Relaxed structures: CuI

In CuI, a fraction x of the I atoms was replaced by Br. Every composition used one cell of 8 atoms with 4 of these sites, and the atoms and the lattice relaxed.

Cu2IBr (P-4m2), relaxed in PBEsol (Quantum ESPRESSO):
{"group": "P-4m2", "cell": {"a": 4.094, "c": 5.695}, "sites": [["Br", "1a", 0, 0, 0], ["Cu", "2g", 0, 0.5, 0.7638], ["I", "1c", 0.5, 0.5, 0.5]]}
